Relaxed structures: Ni2InTe

One point defect at a time was put into Ni2InTe: Te-on-In antisite; Te vacancy; Ni-on-Te antisite. The perfect cell has 32 atoms. Its lattice was held, and the atoms relaxed.

Ni2InTe (Pbcm), relaxed in PBEsol:
{"group": "Pbcm", "cell": {"a": 7.944, "b": 6.777, "c": 5.065}, "sites": [["In", "4d", 0.3811, 0.0942, 0.25], ["Ni", "4c", 0.11, 0.25, 0], ["Ni", "4c", 0.3633, 0.75, 0], ["Te", "4d", 0.1345, 0.5743, 0.25]]}

A neutral Te-on-In antisite in Ni2InTe (Pbcm), 32-atom cell, relaxed in r2SCAN:
32
Lattice="0 6.8072 5.1187 0 -6.8072 5.1187 8.0001 0 5.1187" pbc="T T T"
Te 1.098 0.495 1.28
Ni 0.874 -1.703 2.558
In 3.056 -0.579 3.741
Te 1.056 -3.921 3.776
Te 1.056 2.886 3.902
Ni 0.958 -1.726 5.121
Ni 5.025 -1.722 5.114
Ni 2.907 1.684 5.124
Ni 0.874 5.104 5.12
Te 3.067 -2.731 6.398
Te 1.062 0.504 6.398
In 4.97 0.652 6.398
In 3.057 4.042 6.398
Ni 2.913 -4.992 7.654
Ni 0.958 -1.726 7.676
Ni 5.025 -1.722 7.683
Ni 2.907 1.684 7.672
Ni 7.145 1.683 7.678
Ni 5.099 5.095 7.672
Te 6.902 -0.524 8.94
In 4.973 2.738 8.898
In 4.973 -4.069 9.017
In 3.056 -0.579 9.056
Ni 7.145 -5.124 10.238
Ni 5.099 -1.713 10.243
Ni 7.083 1.685 10.236
Ni 2.913 1.815 10.261
Te 6.94 -2.913 11.517
In 4.938 0.625 11.517
Te 6.891 3.889 11.517
Ni 7.083 1.685 12.798
Te 6.902 -0.524 14.094

A neutral Te-on-In antisite in Ni2InTe (Pbcm), 32-atom cell, relaxed in PBEsol:
32
Lattice="0 6.7773 5.0653 0 -6.7773 5.0653 7.9437 0 5.0653" pbc="T T T"
Te 1.084 0.499 1.266
Ni 0.864 -1.697 2.533
Te 1.042 -3.909 3.742
In 3.026 -0.578 3.71
Te 1.042 2.868 3.856
Ni 0.939 -1.715 5.07
Ni 4.988 -1.718 5.062
Ni 2.888 1.678 5.071
Ni 0.864 5.08 5.065
Te 3.032 -2.723 6.332
Te 1.047 0.511 6.332
In 4.942 0.642 6.332
In 3.028 4.023 6.332
Ni 2.893 -4.972 7.576
Ni 0.939 -1.715 7.593
Ni 4.988 -1.718 7.601
Ni 2.888 1.678 7.593
Ni 7.101 1.679 7.597
Ni 5.063 5.073 7.594
Te 6.864 -0.528 8.849
In 4.946 2.729 8.809
In 4.946 -4.049 8.92
In 3.026 -0.578 8.953
Ni 7.101 -5.098 10.132
Ni 5.063 -1.705 10.135
Ni 7.039 1.676 10.131
Ni 2.893 1.805 10.152
Te 6.899 -2.888 11.397
In 4.907 0.622 11.397
Te 6.853 3.882 11.397
Ni 7.039 1.676 12.663
Te 6.864 -0.528 13.945

A neutral Te vacancy in Ni2InTe (Pbcm), 32-atom cell, relaxed in r2SCAN:
31
Lattice="0 6.8072 5.1187 0 -6.8072 5.1187 8.0001 0 5.1187" pbc="T T T"
Ni 0.892 -1.912 2.596
Te 1.077 2.803 3.65
In 3.023 -0.637 3.75
Te 1.077 -4.005 4.028
Ni 0.903 -1.658 5.111
Ni 5.079 -1.686 5.121
Ni 2.848 1.712 5.096
Ni 0.892 4.895 5.082
In 3.056 -2.728 6.398
Te 1.06 0.525 6.398
In 4.887 0.665 6.398
In 3.073 4.099 6.398
Ni 2.964 -5.098 7.616
Ni 0.903 -1.658 7.686
Ni 5.079 -1.686 7.676
Ni 2.848 1.712 7.7
Ni 6.997 1.786 7.672
Ni 5.181 5.135 7.723
Te 7.011 -0.46 8.782
In 4.9 -4.021 8.958
In 3.023 -0.637 9.046
In 4.9 2.786 8.957
Ni 6.997 -5.021 10.243
Ni 5.181 -1.673 10.192
Ni 7.121 1.681 10.219
Ni 2.964 1.709 10.299
Te 6.936 -2.854 11.517
In 4.982 0.624 11.517
Te 6.941 3.873 11.517
Ni 7.121 1.681 12.815
Te 7.011 -0.46 14.252

A neutral Te vacancy in Ni2InTe (Pbcm), 32-atom cell, relaxed in PBEsol:
31
Lattice="0 6.7773 5.0653 0 -6.7773 5.0653 7.9437 0 5.0653" pbc="T T T"
Ni 0.89 -1.884 2.555
Te 1.056 2.796 3.638
In 2.998 -0.629 3.707
Te 1.056 -3.981 3.96
Ni 2.832 1.701 5.044
Ni 0.89 4.893 5.043
Ni 5.039 -1.677 5.066
Ni 0.888 -1.65 5.056
In 3.022 -2.72 6.332
Te 1.042 0.528 6.332
In 4.862 0.657 6.332
In 3.062 4.064 6.332
Ni 2.922 -5.076 7.537
Ni 5.039 -1.677 7.598
Ni 0.888 -1.65 7.607
Ni 2.832 1.701 7.619
Ni 6.965 1.761 7.591
Ni 5.153 5.11 7.638
Te 6.966 -0.469 8.705
In 4.874 -4.007 8.862
In 4.874 2.771 8.867
In 2.998 -0.629 8.956
Ni 6.965 -5.016 10.138
Ni 5.153 -1.667 10.09
Ni 7.071 1.684 10.117
Ni 2.922 1.701 10.191
Te 6.906 -2.848 11.397
In 4.943 0.621 11.397
Te 6.889 3.875 11.397
Ni 7.071 1.684 12.677
Te 6.966 -0.469 14.089
